Relaxed structures: InAlAs2

In strained InAlAs2, one In atom in 7 was replaced by Zn, Ge or Pb. All runs used one cell of 28 atoms, in which the atoms and the lattice normal to the strained plane relaxed.

InAlAs2 (R3m), under -1.2% of biaxial strain in the (0001) plane ({111} on the underlying cubic axes), relaxed in PBE (GPAW):
{"group": "R3m", "cell": {"a": 4.156, "c": 20.765}, "sites": [["Al", "3a", 0, 0, 0.4999], ["As", "3a", 0, 0, 0.381], ["As", "3a", 0, 0, 0.8703], ["In", "3a", 0, 0, 0.9987]]}

Zn substituting for In in InAlAs2 (R3m), under -1.2% of biaxial strain in the (0001) plane ({111} on the underlying cubic axes), 1 in 7, relaxed in PBE (GPAW):
{"group": "R3", "cell": {"a": 10.995, "c": 20.68}, "sites": [["Al", "3a", 0, 0, 0.5006], ["Al", "9b", 0.0473, 0.237, 0.1654], ["Al", "9b", 0.1458, 0.7131, 0.5011], ["As", "3a", 0, 0, 0.3811], ["As", "3a", 0, 0, 0.8759], ["As", "9b", 0.0434, 0.2215, 0.0461], ["As", "9b", 0.0476, 0.239, 0.5365], ["As", "9b", 0.1426, 0.7145, 0.8706], ["As", "9b", 0.1437, 0.7156, 0.3812], ["In", "9b", 0.0495, 0.243, 0.6653], ["In", "9b", 0.1439, 0.7204, 0.9993], ["Zn", "3a", 0, 0, 0.9957]]}

Ge substituting for In in InAlAs2 (R3m), under -1.2% of biaxial strain in the (0001) plane ({111} on the underlying cubic axes), 1 in 7, relaxed in PBE (GPAW):
{"group": "R3", "cell": {"a": 10.995, "c": 20.808}, "sites": [["Al", "3a", 0, 0, 0.4994], ["Al", "9b", 0.0474, 0.236, 0.1669], ["Al", "9b", 0.1445, 0.7149, 0.5], ["As", "3a", 0, 0, 0.3804], ["As", "3a", 0, 0, 0.8733], ["As", "9b", 0.0447, 0.2281, 0.0474], ["As", "9b", 0.0468, 0.2382, 0.5362], ["As", "9b", 0.1423, 0.715, 0.8703], ["As", "9b", 0.1464, 0.7191, 0.3812], ["Ge", "3a", 0, 0, 0.0007], ["In", "9b", 0.0531, 0.2408, 0.6647], ["In", "9b", 0.1421, 0.7163, 0.9987]]}

Pb substituting for In in InAlAs2 (R3m), under -1.2% of biaxial strain in the (0001) plane ({111} on the underlying cubic axes), 1 in 7, relaxed in PBE (GPAW):
{"group": "R3", "cell": {"a": 10.995, "c": 21.045}, "sites": [["Al", "3a", 0, 0, 0.5002], ["Al", "9b", 0.0486, 0.2395, 0.1683], ["Al", "9b", 0.1415, 0.715, 0.4978], ["As", "3a", 0, 0, 0.3817], ["As", "3a", 0, 0, 0.8616], ["As", "9b", 0.0487, 0.2382, 0.5382], ["As", "9b", 0.0497, 0.2469, 0.0512], ["As", "9b", 0.1416, 0.7151, 0.3804], ["As", "9b", 0.1432, 0.7154, 0.8705], ["In", "9b", 0.0483, 0.2372, 0.6656], ["In", "9b", 0.1439, 0.7139, 0.9977], ["Pb", "3a", 0, 0, 0.9976]]}
